Relaxed structures: Pt8Sn

Biaxial strain was applied to Pt8Sn in the (110) plane. Positive strain is tensile. Indices refer to the conventional cell of the ordered crystal (I4/mmm). On the cubic axes of the simpler crystal in which Sn and Pt aren't told apart, (110) is of the type {100}. The atoms and the rest of the lattice relaxed, so that the only stress is the imposed one.

Pt8Sn (I4/mmm), -1.6% biaxial strain in the (110) plane, relaxed in r2SCAN (VASP):
{"group": "Fmmm", "cell": {"a": 3.931, "b": 11.719, "c": 12.184}, "sites": [["Pt", "8h", 0, 0.1656, 0.5], ["Pt", "8i", 0, 0, 0.333], ["Pt", "16m", 0, 0.1668, 0.167], ["Sn", "4a", 0, 0, 0]]}

Pt8Sn (I4/mmm), -1.6% biaxial strain in the (110) plane, relaxed in PBEsol (GPAW):
{"group": "Fmmm", "cell": {"a": 3.905, "b": 11.651, "c": 12.112}, "sites": [["Pt", "8h", 0, 0.166, 0.5], ["Pt", "8i", 0, 0, 0.3326], ["Pt", "16m", 0, 0.167, 0.1672], ["Sn", "4a", 0, 0, 0]]}

Pt8Sn (I4/mmm), -0.8% biaxial strain in the (110) plane, relaxed in r2SCAN (VASP):
{"group": "Fmmm", "cell": {"a": 3.963, "b": 11.814, "c": 12.045}, "sites": [["Pt", "8h", 0, 0.166, 0.5], ["Pt", "8i", 0, 0, 0.3333], ["Pt", "16m", 0, 0.1668, 0.1669], ["Sn", "4a", 0, 0, 0]]}

Pt8Sn (I4/mmm), -0.8% biaxial strain in the (110) plane, relaxed in PBEsol (GPAW):
{"group": "Fmmm", "cell": {"a": 3.937, "b": 11.746, "c": 11.974}, "sites": [["Pt", "8h", 0, 0.1664, 0.5], ["Pt", "8i", 0, 0, 0.3329], ["Pt", "16m", 0, 0.1669, 0.167], ["Sn", "4a", 0, 0, 0]]}

Pt8Sn (I4/mmm), +0.8% biaxial strain in the (110) plane, relaxed in r2SCAN (VASP):
{"group": "Fmmm", "cell": {"a": 4.027, "b": 11.774, "c": 12.005}, "sites": [["Pt", "8h", 0, 0.1661, 0.5], ["Pt", "8i", 0, 0, 0.3332], ["Pt", "16m", 0, 0.1667, 0.1667], ["Sn", "4a", 0, 0, 0]]}

Pt8Sn (I4/mmm), +0.8% biaxial strain in the (110) plane, relaxed in PBEsol (GPAW):
{"group": "Fmmm", "cell": {"a": 4.001, "b": 11.707, "c": 11.935}, "sites": [["Pt", "8h", 0, 0.1665, 0.5], ["Pt", "8i", 0, 0, 0.3328], ["Pt", "16m", 0, 0.1668, 0.1668], ["Sn", "4a", 0, 0, 0]]}

Pt8Sn (I4/mmm), +1.6% biaxial strain in the (110) plane, relaxed in r2SCAN (VASP):
{"group": "Fmmm", "cell": {"a": 4.059, "b": 11.634, "c": 12.1}, "sites": [["Pt", "8h", 0, 0.1657, 0.5], ["Pt", "8i", 0, 0, 0.3327], ["Pt", "16m", 0, 0.1666, 0.1666], ["Sn", "4a", 0, 0, 0]]}

Pt8Sn (I4/mmm), +1.6% biaxial strain in the (110) plane, relaxed in PBEsol (GPAW):
{"group": "Fmmm", "cell": {"a": 4.032, "b": 11.568, "c": 12.03}, "sites": [["Pt", "8h", 0, 0.1662, 0.5], ["Pt", "8i", 0, 0, 0.3323], ["Pt", "16m", 0, 0.1668, 0.1668], ["Sn", "4a", 0, 0, 0]]}

Pt8Sn (I4/mmm), +1.6% biaxial strain in the (110) plane, other dimensions held, relaxed in r2SCAN (VASP):
{"group": "Fmmm", "cell": {"a": 4.059, "b": 11.909, "c": 12.1}, "sites": [["Pt", "8h", 0, 0.1662, 0.5], ["Pt", "8i", 0, 0, 0.3332], ["Pt", "16m", 0, 0.1667, 0.1667], ["Sn", "4a", 0, 0, 0]]}

Pt8Sn (I4/mmm), +1.6% biaxial strain in the (110) plane, other dimensions held, relaxed in PBEsol (GPAW):
{"group": "Fmmm", "cell": {"a": 4.032, "b": 11.84, "c": 12.03}, "sites": [["Pt", "8h", 0, 0.1666, 0.5], ["Pt", "8i", 0, 0, 0.3327], ["Pt", "16m", 0, 0.1669, 0.1669], ["Sn", "4a", 0, 0, 0]]}
